Crystal record: Zr3Fe6Sn2C (P-3m1)

This crystal was built from Ti3Fe6Sn2C (P-3m1; itself made from TiFe2Sn by substitution) by replacing Ti by Zr.

PBEsol: plane-wave DFT (GPAW), gave the structure
SevenNet-l3i5: machine-learned potential, relaxed for itself

Computing times, on virtual CPUs of a shared server
Method | k-points | One run
PBEsol (GPAW) | 9×9×3 | 2.5 min on 6 CPUs
SevenNet-l3i5 | n/a | 1.3 s on 1 CPU
One run is the wall time to compute the 12-atom cell from scratch, at fixed geometry with those k-points, plus any analysis of its bands, orbitals and charges, which differs between methods.

A machine-learned potential finds that this structure, once disturbed, distorts and gains at least 283 meV per atom. The density of states is a broadened average over interpolated bands, and can be 20% or more from the value at the Fermi level itself. The properties listed below are for a state with no moment on Fe. The formation energy's elemental references include diamond-cubic C.

{"space_group": "P-3m1 (No. 164)", "abc_angstrom": [4.284, 4.284, 10.209], "angles": [90, 90, 120], "sites": [["C", "1b", 0, 0, 0.5], ["Zr", "2d", 0.3333, 0.6667, 0.3496], ["Zr", "1a", 0, 0, 0], ["Fe", "2d", 0.6667, 0.3333, 0.4233], ["Fe", "2d", 0.3333, 0.6667, 0.086], ["Fe", "2c", 0, 0, 0.2817], ["Sn", "2d", 0.6667, 0.3333, 0.1734]]}

Formation energy (eV/atom): PBEsol gives 0.101, SevenNet-l3i5 gives 0.055
Volume per atom (Å³): PBEsol gives 13.52, SevenNet-l3i5 gives 15.21
Density of states within 0.4 eV of E_F (states/eV per atom): PBEsol gives 0.71

It has no band gap in PBEsol, and the states at the Fermi level are mainly Fe d.

At 0 K, SevenNet-l3i5 finds it unstable, with imaginary vibration at the zone centre (down to 143i cm⁻¹). In PBEsol it is unstable against its elements.